Relaxed structures: Te2As2S

Sheets with different numbers of (0001) layers were taken from layered Te2As2S, stacked as in the bulk. Indices refer to the conventional cell of the ordered crystal (R-3m). Each sheet stands free in vacuum, and its atoms and in-plane lattice relaxed.

A sheet of Te2As2S (R-3m), 1 layer, relaxed in HSE06+D3 (VASP):
5
Lattice="3.865 0 0 -1.9325 3.3472 0 0 0 19.5127" pbc="T T F"
Te 0 2.231 6.583
As 1.932 1.116 8.201
S 0 0 9.756
As 0 2.231 11.312
Te 1.932 1.116 12.929

A sheet of Te2As2S (R-3m), 1 layer, relaxed in rVV10 (our DFT code):
5
Lattice="3.9718 0 0 -1.9859 3.4397 0 0 0 19.5127" pbc="T T F"
Te 0 2.293 6.482
As 1.986 1.147 8.139
S 0 0 9.756
As 0 2.293 11.374
Te 1.986 1.147 13.031

A sheet of Te2As2S (R-3m), 1 layer, relaxed in r2SCAN+D3(BJ) (our DFT code):
5
Lattice="3.8914 0 0 -1.9457 3.3701 0 0 0 19.5127" pbc="T T F"
Te 0 2.247 6.565
As 1.946 1.123 8.192
S 0 0 9.756
As 0 2.247 11.321
Te 1.946 1.123 12.947

A sheet of Te2As2S (R-3m), 1 layer, relaxed in LDA (CP2K):
5
Lattice="3.8546 0 0 -1.9273 3.3382 0 0 0 19.5127" pbc="T T F"
Te 0 2.225 6.596
As 1.927 1.113 8.233
S 0 0 9.756
As 0 2.225 11.28
Te 1.927 1.113 12.916

A sheet of Te2As2S (R-3m), 2 layers, relaxed in HSE06+D3 (VASP):
10
Lattice="3.8667 0 0 -1.9334 3.3487 0 0 0 29.2027" pbc="T T F"
Te 0 2.232 6.598
As 1.933 1.116 8.214
S 0 0 9.765
As 0 2.232 11.315
Te 1.933 1.116 12.934
Te 0 0 16.269
As 0 2.232 17.887
S 1.933 1.116 19.438
As 0 0 20.989
Te 0 2.232 22.605

A sheet of Te2As2S (R-3m), 2 layers, relaxed in rVV10 (our DFT code):
10
Lattice="3.9834 0 0 -1.9917 3.4498 0 0 0 29.2027" pbc="T T F"
Te 0 2.3 6.48
As 1.992 1.15 8.131
S 0 0 9.744
As 0 2.3 11.352
Te 1.992 1.15 13.012
Te 0 0 16.191
As 0 2.3 17.851
S 1.992 1.15 19.459
As 0 0 21.072
Te 0 2.3 22.723

A sheet of Te2As2S (R-3m), 2 layers, relaxed in r2SCAN+D3(BJ) (our DFT code):
10
Lattice="3.8944 0 0 -1.9472 3.3727 0 0 0 29.2027" pbc="T T F"
Te 0 2.248 6.573
As 1.947 1.124 8.197
S 0 0 9.758
As 0 2.248 11.316
Te 1.947 1.124 12.944
Te 0 0 16.258
As 0 2.248 17.887
S 1.947 1.124 19.445
As 0 0 21.005
Te 0 2.248 22.63

A sheet of Te2As2S (R-3m), 2 layers, relaxed in LDA (CP2K):
10
Lattice="3.8633 0 0 -1.9317 3.3457 0 0 0 29.2027" pbc="T T F"
Te 0 2.23 6.73
As 1.932 1.115 8.362
S 0 0 9.88
As 0 2.23 11.398
Te 1.932 1.115 13.041
Te 0 0 16.162
As 0 2.23 17.804
S 1.932 1.115 19.323
As 0 0 20.841
Te 0 2.23 22.472

A sheet of Te2As2S (R-3m), 3 layers, relaxed in HSE06+D3 (VASP):
15
Lattice="3.8667 0 0 -1.9334 3.3487 0 0 0 38.8927" pbc="T T F"
Te 0 2.232 6.581
As 1.933 1.116 8.197
S 0 0 9.748
As 0 2.232 11.299
Te 1.933 1.116 12.917
Te 0 0 16.281
As 0 2.232 17.899
S 1.933 1.116 19.446
As 0 0 20.994
Te 0 2.232 22.611
Te 1.933 1.116 25.975
As 0 0 27.594
S 0 2.232 29.144
As 1.933 1.116 30.696
Te 0 0 32.312

A sheet of Te2As2S (R-3m), 3 layers, relaxed in rVV10 (our DFT code):
15
Lattice="3.9869 0 0 -1.9935 3.4528 0 0 0 38.8927" pbc="T T F"
Te 0 2.302 6.473
As 1.993 1.151 8.123
S 0 0 9.735
As 0 2.302 11.341
Te 1.993 1.151 13
Te 0 0 16.183
As 0 2.302 17.84
S 1.993 1.151 19.446
As 0 0 21.053
Te 0 2.302 22.709
Te 1.993 1.151 25.893
As 0 0 27.551
S 0 2.302 29.158
As 1.993 1.151 30.77
Te 0 0 32.419

A sheet of Te2As2S (R-3m), 3 layers, relaxed in r2SCAN+D3(BJ) (our DFT code):
15
Lattice="3.8954 0 0 -1.9477 3.3735 0 0 0 38.8927" pbc="T T F"
Te 0 2.249 6.561
As 1.948 1.124 8.185
S 0 0 9.746
As 0 2.249 11.304
Te 1.948 1.124 12.933
Te 0 0 16.264
As 0 2.249 17.891
S 1.948 1.124 19.446
As 0 0 21.002
Te 0 2.249 22.629
Te 1.948 1.124 25.96
As 0 0 27.588
S 0 2.249 29.147
As 1.948 1.124 30.707
Te 0 0 32.331

A sheet of Te2As2S (R-3m), 3 layers, relaxed in LDA (CP2K):
15
Lattice="3.8662 0 0 -1.9331 3.3482 0 0 0 38.8927" pbc="T T F"
Te 0 2.232 6.861
As 1.933 1.116 8.491
S 0 0 10.008
As 0 2.232 11.525
Te 1.933 1.116 13.166
Te 0 0 16.291
As 0 2.232 17.93
S 1.933 1.116 19.446
As 0 0 20.962
Te 0 2.232 22.602
Te 1.933 1.116 25.726
As 0 0 27.368
S 0 2.232 28.884
As 1.933 1.116 30.401
Te 0 0 32.032
